Relaxed structures: Ni3Tl2S2

The amount of Cl in Ni3Tl2S2 was varied, by putting it in place of one S atom in cells of 28 and 14 atoms. In each cell the atoms and the lattice relaxed.

Cl substituting for S in Ni3Tl2S2 (R-3m), 12.5% Cl, relaxed in PBEsol (VASP):
{"group": "R3m", "cell": {"a": 10.87, "c": 13.72}, "sites": [["Cl", "3a", 0, 0, 0.2752], ["Ni", "9b", 0.0847, 0.1694, 0.1623], ["Ni", "9b", 0.1659, 0.083, 0.8353], ["Ni", "18c", 0.0011, 0.2508, 0.4998], ["S", "3a", 0, 0, 0.7275], ["S", "9b", 0.167, 0.334, 0.6079], ["S", "9b", 0.168, 0.336, 0.059], ["Tl", "3a", 0, 0, 0.0004], ["Tl", "3a", 0, 0, 0.5073], ["Tl", "9b", 0.1667, 0.3334, 0.8324], ["Tl", "9b", 0.1703, 0.3406, 0.3334]]}

Cl substituting for S in Ni3Tl2S2 (R-3m), 25% Cl, relaxed in PBEsol (VASP) (doubtful):
14
Lattice="-5.4507 0 0 -2.7254 -4.7205 0 2.7254 -1.5735 9.1916" pbc="T T T"
Cl -5.451 -3.147 0.797
Ni -4.086 -3.935 2.374
Ni -1.365 -3.935 2.374
Tl -2.725 -1.573 2.354
Ni 0 -1.571 2.374
S -2.725 -4.72 3.777
Tl 0 -3.147 4.602
S -2.725 -1.573 5.408
Tl -2.725 -4.72 6.776
Ni -5.451 -4.715 6.857
Ni -4.093 -2.363 6.857
Ni -1.358 -2.363 6.857
S 0 -3.147 8.35
Tl -2.725 -1.573 9.178
